Hf4ZrSe5Te5 (P3m1)

The starting structure is that of HfSe2 (P-3m1), with 1/5 of the Hf replaced by Zr and 1/2 of the Se replaced by Te in one ordered arrangement.

We optimised the atoms and lattice with plane-wave r2SCAN+rVV10 in VASP, keeping the symmetry. We then ran the hybrid HSE06 (VASP) on the result. For comparison we relaxed it with rev-vdW-DF2 (VASP).

Computing times, on virtual CPUs of a shared Intel Xeon server
Method | k-points | One run
r2SCAN+rVV10 (VASP) | 9×9×1 | 3.2 min on 6 CPUs
rev-vdW-DF2 (VASP) | 9×9×1 | 2 min on 8 CPUs
rMS-RPBEl (VASP) | 9×9×1 | 4 min on 2 CPUs
HSE06 (VASP) | 8×8×1 | 22 min on 16 CPUs
One run is the wall time to compute the 15-atom cell from scratch, at fixed geometry with those k-points, plus any analysis of its bands, orbitals and charges, which differs between methods. HSE06 (VASP) takes its exact exchange from every second k-point along each axis.

HSE06 tends to make a metal's bands too wide and its moments too large, so a GGA is often nearer to measurement. The density of states is a broadened average over interpolated bands, and can be 20% or more from the value at the Fermi level itself.

The crystal is trigonal (P3m1). Its primitive cell in POSCAR format:
Hf4ZrSe5Te5
1.0
3.8626 0 0
-1.9313 3.3451 0
0 0 32.6073
Se Zr Te Hf
5 1 5 4
Direct
0.6667 0.3333 0.1504
0.6667 0.3333 0.5509
0.3333 0.6667 0.4566
0.6667 0.3333 0.7512
0.3333 0.6667 0.8437
0 0 0.4109
0.3333 0.6667 0.0521
0.6667 0.3333 0.3535
0.3333 0.6667 0.2513
0.3333 0.6667 0.6518
0.6667 0.3333 0.9422
0 0 0.9971
0 0 0.1953
0 0 0.5957
0 0 0.7974

Property | Method and value
Formation energy (eV/atom) | r2SCAN+rVV10 gives −1.265, rev-vdW-DF2 gives −1.085
Volume per atom (Å³) | r2SCAN+rVV10 gives 28.09, rev-vdW-DF2 gives 27.37
Density of states within 0.4 eV of E_F (states/eV per atom) | r2SCAN+rVV10 gives 0.20, HSE06 gives 0.14, rev-vdW-DF2 gives 0.26

It has no band gap in r2SCAN+rVV10. It has none in HSE06 either.